Relaxed structures: AlCu

The outermost plane of Al on both faces of a (100) film of AlCu was replaced by Ti, In or Sn. The film has 24 atoms in its cell. They relaxed, at the in-plane lattice that an earlier step gave it.

A (100) film of AlCu, about 11 Å thick, relaxed in PBEsol:
24
Lattice="7.6513 0 0 0 3.6389 0 0 0 22.6018" pbc="T T F"
Al 1.02 1.819 6.377
Al 6.595 0 6.469
Cu 2.89 0 6.766
Cu 4.718 1.819 6.814
Al 2.77 1.819 8.426
Cu 6.686 1.819 8.442
Cu 0.873 0 8.46
Al 4.873 0 8.548
Al 0.729 1.819 10.294
Al 2.735 0 10.411
Cu 6.589 0 10.399
Cu 4.671 1.819 10.373
Cu 0.822 0 12.203
Al 4.676 0 12.191
Cu 2.74 1.819 12.229
Al 6.682 1.819 12.308
Al 2.538 0 14.054
Cu 6.538 0 14.142
Cu 0.725 1.819 14.16
Al 4.641 1.819 14.176
Cu 4.521 0 15.836
Cu 2.693 1.819 15.788
Al 0.816 0 16.133
Al 6.391 1.819 16.225

A (100) film of AlCu, about 11 Å thick, relaxed in r2SCAN:
24
Lattice="7.6513 0 0 0 3.6389 0 0 0 22.6018" pbc="T T F"
Al 1 1.819 6.404
Al 6.598 0 6.477
Cu 2.874 0 6.755
Cu 4.717 1.819 6.799
Al 2.772 1.819 8.424
Cu 6.686 1.819 8.441
Cu 0.876 0 8.47
Al 4.863 0 8.536
Al 0.74 1.819 10.304
Al 2.741 0 10.405
Cu 6.585 0 10.398
Cu 4.665 1.819 10.366
Cu 0.826 0 12.204
Al 4.67 0 12.197
Cu 2.746 1.819 12.236
Al 6.671 1.819 12.298
Al 2.548 0 14.066
Cu 6.535 0 14.132
Cu 0.725 1.819 14.161
Al 4.639 1.819 14.178
Cu 4.537 0 15.847
Cu 2.694 1.819 15.803
Al 0.813 0 16.124
Al 6.411 1.819 16.198

A (100) film of AlCu, about 11 Å thick, with Ti for the outermost Al, spin-polarized, relaxed in PBEsol:
24
Lattice="7.6513 0 0 0 3.6389 0 0 0 22.8507" pbc="T T F"
Ti 0.988 1.819 6.547
Ti 6.644 0 6.6
Cu 2.966 0 6.899
Cu 4.705 1.819 6.947
Cu 0.929 0 8.593
Al 2.791 1.819 8.562
Cu 6.708 1.819 8.566
Al 4.905 0 8.691
Al 0.74 1.819 10.419
Al 2.744 0 10.546
Cu 6.599 0 10.528
Cu 4.665 1.819 10.498
Cu 0.812 0 12.322
Al 4.667 0 12.305
Cu 2.746 1.819 12.353
Al 6.671 1.819 12.432
Al 2.506 0 14.16
Cu 6.482 0 14.257
Cu 0.703 1.819 14.285
Al 4.62 1.819 14.289
Cu 2.706 1.819 15.904
Cu 4.445 0 15.952
Ti 0.767 0 16.251
Ti 6.423 1.819 16.304

A (100) film of AlCu, about 11 Å thick, with Ti for the outermost Al, spin-polarized, relaxed in r2SCAN (doubtful):
24
Lattice="7.6513 0 0 0 3.6389 0 0 0 22.8507" pbc="T T F"
Ti 6.623 0 6.518
Ti 1.001 1.819 6.481
Cu 2.983 0 6.914
Cu 4.687 1.819 6.96
Cu 6.71 1.819 8.545
Cu 0.922 0 8.572
Al 2.781 1.819 8.574
Al 4.907 0 8.693
Al 0.738 1.819 10.42
Al 2.74 0 10.545
Cu 6.602 0 10.529
Cu 4.673 1.819 10.496
Cu 0.809 0 12.321
Al 4.671 0 12.305
Cu 2.738 1.819 12.354
Al 6.673 1.819 12.431
Al 2.504 0 14.158
Cu 6.489 0 14.278
Cu 0.701 1.819 14.306
Al 4.63 1.819 14.277
Cu 4.428 0 15.937
Cu 2.724 1.819 15.891
Ti 0.788 0 16.333
Ti 6.41 1.819 16.37

A (100) film of AlCu, about 11 Å thick, with In for the outermost Al, relaxed in PBEsol:
24
Lattice="7.6513 0 0 0 3.6389 0 0 0 22.8507" pbc="T T F"
In 1.467 1.819 5.728
In 6.713 0 6.388
Cu 3.055 0 6.891
Cu 4.738 1.819 6.97
Al 2.701 1.819 8.498
Cu 0.906 0 8.632
Al 4.906 0 8.681
Cu 6.691 1.819 8.663
Al 0.759 1.819 10.445
Al 2.756 0 10.516
Cu 6.591 0 10.536
Cu 4.653 1.819 10.507
Cu 0.82 0 12.315
Al 4.655 0 12.335
Cu 2.758 1.819 12.343
Al 6.652 1.819 12.406
Al 2.505 0 14.17
Cu 6.505 0 14.219
Cu 0.72 1.819 14.187
Al 4.71 1.819 14.353
Cu 2.673 1.819 15.88
Cu 4.356 0 15.96
In 0.698 0 16.463
In 5.944 1.819 17.123

A (100) film of AlCu, about 11 Å thick, with In for the outermost Al, relaxed in r2SCAN:
24
Lattice="7.6513 0 0 0 3.6389 0 0 0 22.8507" pbc="T T F"
In 1.506 1.819 5.647
In 6.736 0 6.392
Cu 3.04 0 6.883
Cu 4.739 1.819 6.952
Al 2.704 1.819 8.497
Cu 0.908 0 8.642
Al 4.894 0 8.668
Cu 6.686 1.819 8.67
Al 2.761 0 10.51
Cu 6.585 0 10.537
Al 0.767 1.819 10.451
Cu 4.646 1.819 10.5
Cu 0.826 0 12.314
Al 4.65 0 12.341
Cu 2.765 1.819 12.35
Al 6.644 1.819 12.399
Al 2.517 0 14.183
Cu 6.503 0 14.208
Cu 0.725 1.819 14.18
Al 4.707 1.819 14.354
Cu 2.672 1.819 15.899
Cu 4.371 0 15.967
In 0.675 0 16.458
In 5.905 1.819 17.203

A (100) film of AlCu, about 11 Å thick, with Sn for the outermost Al, relaxed in PBEsol:
24
Lattice="7.6513 0 0 0 3.6389 0 0 0 22.8507" pbc="T T F"
Sn 1.416 1.819 6.016
Sn 6.518 0 6.315
Cu 3.064 0 6.939
Cu 4.702 1.819 6.993
Cu 0.918 0 8.575
Al 2.765 1.819 8.579
Cu 6.723 1.819 8.58
Al 4.903 0 8.727
Al 0.736 1.819 10.433
Cu 6.611 0 10.521
Cu 4.663 1.819 10.502
Al 2.719 0 10.555
Cu 0.8 0 12.33
Al 4.692 0 12.296
Cu 2.748 1.819 12.349
Al 6.675 1.819 12.418
Al 2.508 0 14.123
Cu 6.493 0 14.276
Cu 0.688 1.819 14.271
Al 4.646 1.819 14.272
Cu 4.347 0 15.912
Cu 2.709 1.819 15.858
Sn 0.893 0 16.536
Sn 5.995 1.819 16.834

A (100) film of AlCu, about 11 Å thick, with Sn for the outermost Al, relaxed in r2SCAN:
24
Lattice="7.6513 0 0 0 3.6389 0 0 0 22.8507" pbc="T T F"
Sn 1.454 1.819 5.951
Sn 6.529 0 6.312
Cu 3.059 0 6.932
Cu 4.704 1.819 6.982
Cu 0.915 0 8.58
Al 2.757 1.819 8.567
Cu 6.712 1.819 8.592
Al 4.891 0 8.72
Al 0.745 1.819 10.438
Al 2.728 0 10.544
Cu 6.605 0 10.524
Cu 4.658 1.819 10.501
Cu 0.806 0 12.327
Al 4.683 0 12.307
Cu 2.753 1.819 12.35
Al 6.666 1.819 12.412
Al 2.52 0 14.131
Cu 6.496 0 14.271
Cu 0.699 1.819 14.259
Al 4.654 1.819 14.284
Cu 4.352 0 15.918
Cu 2.707 1.819 15.868
Sn 0.882 0 16.539
Sn 5.957 1.819 16.9
